Crystal record: Ta4VC2N3 (P3m1)

Ta4VC2N3 was modelled from Ta4WC2N3 (P3m1; itself made from TaN by substitution) by replacing W by V.

Method
Our DFT code relaxed the cell in r2SCAN, with our DFT code's soft PAW datasets, plane waves to 500 eV, Gaussian smearing of 0.1 eV. A copy was also relaxed with the hybrid HSE06 (our DFT code).

Computing times, on virtual CPUs of a shared AMD EPYC server
Method | k-points | One run
r2SCAN (our DFT code) | 12×12×2 | 50 s on 1 CPU
rSCAN (VASP) | 12×12×2 | not given
mBEEF (VASP) | 12×12×2 | not given
HSE06 (our DFT code) | 11×11×2 | 64 s on 4 CPUs
PBEsol+DMFT (w2dynamics) | 16×16×4 | not given
One run is the wall time to compute the 10-atom cell from scratch, at fixed geometry with those k-points, plus any analysis of its bands, orbitals and charges, which differs between methods. DMFT's k-points and times are for primitive cells, which can have fewer atoms, and one run covers its bands and all the iterations of its loop.

The formation energy's elemental references include diamond-cubic C. The resistivity is only the part that phonons cause in a perfect, ordered crystal, by the Boltzmann equation with harmonic phonons and no thermal expansion. In tests, half of 74 compounds measured 1.1 to 2 times r2SCAN's value, or 1.2 to 2.1 times PBEsol's, in part from their defects. A quarter measured more, carbides often several times as much, and a few about a third less than was computed. Spin-orbit coupling is left out, and can matter with Ta: in tests with Ta, W, Re, Ir and Pt, leaving it out put the resistivity 4 to 36% low. The mean over directions is the inverse of the mean conductivity, and is near a polycrystal's value. HSE06 tends to make a metal's bands too wide and its moments too large, so a GGA is often nearer to measurement.

Structure
The crystal is trigonal (P3m1). Its primitive cell in JSON:
{"lattice_angstrom": [[2.949, 0.0, 0.0], [-1.4745, 2.5539, 0.0], [0.0, 0.0, 14.1123]], "species": ["C", "C", "N", "N", "N", "Ta", "Ta", "Ta", "Ta", "V"], "fractional": [[0.6667, 0.3333, 0.1994], [0.6667, 0.3333, 0.6092], [0.6667, 0.3333, 0.994], [0.6667, 0.3333, 0.4039], [0.6667, 0.3333, 0.7954], [0.0, 0.0, 0.0991], [0.0, 0.0, 0.3002], [0.0, 0.0, 0.507], [0.0, 0.0, 0.8933], [0.0, 0.0, 0.6985]]}

Stability
At 0 K, r2SCAN finds no imaginary vibration in a supercell of 500 atoms.

Properties
Property | Method and value
Formation energy (eV/atom) | r2SCAN gives −0.911, HSE06 gives −0.860
Volume per atom (Å³) | r2SCAN gives 10.63, HSE06 gives 10.51
Resistivity from phonons at 300 K (mean over directions), in μΩ cm | r2SCAN gives 28.3

It has no band gap in r2SCAN, and the states at the Fermi level are mainly Ta d and V d. It has none in HSE06 either. Dynamical mean-field theory (PBEsol+DMFT in w2dynamics; U = 5.8 eV and J = 0.64 eV on V d; a static U of 6 eV on N p) describes the paramagnet at 600 K. Such results depend on U and J, and some true Mott insulators stay metals. The paramagnet is a Fermi liquid. It has a mass enhancement of 1.1 and no large unscreened d moment.